Relaxed structures: AuInCl4

In AuInCl4, every Au atom was replaced by Cu or Ag. Each began in the structure of AuInCl4, and the atoms and the lattice relaxed within its symmetry.

AuInCl4 (C2/m), unstable to distortion according to a learned potential, relaxed in PBE+D3(BJ) (VASP):
{"group": "C2/m", "cell": {"a": 11.751, "b": 3.799, "c": 7.054, "beta": 98.35}, "sites": [["Au", "2d", 0, 0.5, 0.5], ["Cl", "4i", 0.1092, 0, 0.3361], ["Cl", "4i", 0.1308, 0.5, 0.9094], ["In", "2a", 0, 0, 0]]}

CuInCl4 (C2/m), unstable to distortion according to a learned potential, relaxed in PBE+D3(BJ) (VASP):
{"group": "C2/m", "cell": {"a": 11.796, "b": 3.719, "c": 6.387, "beta": 99.94}, "sites": [["Cl", "4i", 0.1132, 0, 0.3663], ["Cl", "4i", 0.1265, 0.5, 0.8762], ["Cu", "2d", 0, 0.5, 0.5], ["In", "2a", 0, 0, 0]]}

AgInCl4 (C2/m), held on the lattice of AuInCl4, relaxed in PBE+D3(BJ) (VASP):
{"group": "C2/m", "cell": {"a": 11.751, "b": 3.799, "c": 7.055, "beta": 98.29}, "sites": [["Ag", "2d", 0, 0.5, 0.5], ["Cl", "4i", 0.1141, 0, 0.3279], ["Cl", "4i", 0.1267, 0.5, 0.8912], ["In", "2a", 0, 0, 0]]}
